Relaxed structures: ZrGe4SiN8

One point defect at a time was put into ZrGe4SiN8: N vacancy (next to 3 Ge and 1 Si); Ge vacancy (4-fold site). The perfect cell has 28 atoms. Its lattice was held, and the atoms relaxed.

ZrGe4SiN8 (R3m), relaxed in BEEF-vdW (VASP):
{"group": "R3m", "cell": {"a": 5.979, "c": 14.54}, "sites": [["Ge", "3a", 0, 0, 0.7443], ["Ge", "9b", 0.0055, 0.5028, 0.6274], ["N", "3a", 0, 0, 0.3669], ["N", "3a", 0, 0, 0.8838], ["N", "9b", 0.1723, 0.3446, 0.2097], ["N", "9b", 0.173, 0.3459, 0.7013], ["Si", "3a", 0, 0, 0.5048], ["Zr", "3a", 0, 0, 0.135]]}

A neutral N vacancy (next to 3 Ge and 1 Si) in ZrGe4SiN8 (R3m), 28-atom cell, spin-polarized, relaxed in r2SCAN (VASP):
27
Lattice="-5.9106 0 0 2.9553 5.1187 0 2.9553 1.7062 -9.6103" pbc="T T T"
Ge -1.46 2.57 -8.965
Ge 1.46 2.57 -8.965
Ge 0 5.098 -8.965
N -2.955 1.706 -7.955
N 0 1.613 -7.712
N -1.558 4.312 -7.712
N 1.558 4.312 -7.712
Si 2.955 5.119 -7.15
Zr 0 3.412 -6.725
Ge -2.955 1.706 -6.031
N -1.451 2.575 -5.285
N 1.451 2.575 -5.285
N 0 5.088 -5.285
N 2.955 5.119 -5.258
Ge 0 1.723 -4.25
Ge -1.464 4.257 -4.25
Ge 1.464 4.257 -4.25
N -4.418 0.862 -3.091
N -1.492 0.862 -3.091
Si -2.955 1.706 -3.077
N -2.955 3.396 -3.091
N 0 3.412 -3.142
Zr 2.955 5.119 -1.799
Ge 0 3.412 -1.139
N 0 1.673 -0.487
N -1.506 4.282 -0.487
N 1.506 4.282 -0.487

A neutral N vacancy (next to 3 Ge and 1 Si) in ZrGe4SiN8 (R3m), 28-atom cell, spin-polarized, relaxed in PBEsol (Quantum ESPRESSO):
27
Lattice="-5.9198 0 0 2.9599 5.1267 0 2.9599 1.7089 -9.5766" pbc="T T T"
Ge -1.465 2.572 -8.934
Ge 1.465 2.572 -8.934
Ge 0 5.11 -8.934
N -2.96 1.709 -7.929
N 0 1.618 -7.678
N -1.559 4.318 -7.678
N 1.559 4.318 -7.678
Si 2.96 5.127 -7.109
Zr 0 3.418 -6.708
Ge -2.96 1.709 -6.024
N -1.458 2.576 -5.262
N 1.458 2.576 -5.262
N 0 5.101 -5.262
N 2.96 5.127 -5.237
Ge 0 1.724 -4.229
Ge -1.467 4.265 -4.229
Ge 1.467 4.265 -4.229
N -4.428 0.861 -3.063
N -1.492 0.861 -3.063
Si -2.96 1.709 -3.141
N -2.96 3.404 -3.063
N 0 3.418 -3.129
Zr 2.96 5.127 -1.813
Ge 0 3.418 -1.134
N 0 1.672 -0.486
N -1.512 4.291 -0.486
N 1.512 4.291 -0.486

A neutral N vacancy (next to 3 Ge and 1 Si) in ZrGe4SiN8 (R3m), 28-atom cell, spin-polarized, relaxed in BEEF-vdW (VASP):
27
Lattice="-5.9793 0 0 2.9897 5.1782 0 2.9897 1.7261 -9.6934" pbc="T T T"
Ge -1.487 2.594 -9.046
Ge 1.487 2.594 -9.046
Ge 0 5.169 -9.046
N -2.99 1.726 -8.027
N 0 1.62 -7.752
N -1.587 4.368 -7.752
N 1.587 4.368 -7.752
Si 2.99 5.178 -7.201
Zr 0 3.452 -6.821
Ge -2.99 1.726 -6.073
N -1.459 2.61 -5.341
N 1.459 2.61 -5.341
N 0 5.137 -5.341
N 2.99 5.178 -5.288
Ge 0 1.751 -4.298
Ge -1.473 4.303 -4.298
Ge 1.473 4.303 -4.298
N 0 3.452 -3.179
N -4.459 0.878 -3.096
N -1.52 0.878 -3.096
Si -2.99 1.726 -3.083
N -2.99 3.423 -3.096
Zr 2.99 5.178 -1.854
Ge 0 3.452 -1.146
N 0 1.684 -0.505
N -1.531 4.336 -0.505
N 1.531 4.336 -0.505
